CoAgSb2 (P-3m1)

The starting structure is that of BiPd (P6_3/mmc), with Pd replaced by equal parts of Co and Ag and Bi replaced by Sb in one ordered arrangement.

Method
Structure relaxed by LDA in the program VASP. Relaxed separately: the machine-learned potential SevenNet-0.

Computing times, on virtual CPUs of a shared server
Method | k-points | One run
LDA (VASP) | 11×11×7 | 68 s on 1 CPU
SevenNet-0 | n/a | under 1 s on 1 CPU
One run is the wall time to compute the 4-atom cell from scratch, at fixed geometry with those k-points, plus any analysis of its bands, orbitals and charges, which differs between methods.

The density of states is a broadened average over interpolated bands, and can be 20% or more from the value at the Fermi level itself. The properties listed below are for a state with no moment on Co. The Fermi velocity is from interpolated bands, which at times puts it 10 to 20% too low.

Structure
data_CoAgSb2
_symmetry_space_group_name_H-M 'P-3m1'
_symmetry_Int_Tables_number 164
_cell_length_a 4.02
_cell_length_b 4.02
_cell_length_c 5.422
_cell_angle_alpha 90
_cell_angle_beta 90
_cell_angle_gamma 120
loop_
_atom_site_label
_atom_site_fract_x
_atom_site_fract_y
_atom_site_fract_z
Co1 0 0 0.5
Ag1 0 0 0
Sb1 0.3333 0.6667 0.3019

Properties
Property | Method and value
Formation energy (eV/atom) | LDA gives −0.093, SevenNet-0 gives −0.072
Volume per atom (Å³) | LDA gives 18.97, SevenNet-0 gives 20.80
Bulk modulus (GPa) | LDA gives 111, SevenNet-0 gives 95
Density of states at E_F (states/eV per atom) | LDA gives 0.64
Shear modulus (GPa) | LDA gives 40, SevenNet-0 gives 24
Debye temperature from elasticity (K) | LDA gives 263, SevenNet-0 gives 210
Highest phonon at Γ (cm⁻¹) | LDA gives 213, SevenNet-0 gives 152
Mean Fermi velocity (10⁵ m/s) | LDA gives 4.7

It has no band gap in LDA.

Stability
At 0 K, LDA finds no imaginary vibration at the zone centre.